Relaxed structures: Ir

In pure Ir, one Ir atom in 27 was replaced by Mn, Cu or Pt. All runs used one cell of 27 atoms, in which the atoms and the lattice relaxed.

Mn substituting for Ir in Ir (Fm-3m), 1 in 27, spin-polarized, relaxed in PBEsol (VASP):
{"group": "Fm-3m", "cell": {"a": 11.472}, "sites": [["Ir", "24e", 0, 0, 0.3331], ["Ir", "32f", 0.1669, 0.1669, 0.3331], ["Ir", "48h", 0, 0.165, 0.165], ["Mn", "4a", 0, 0, 0]]}
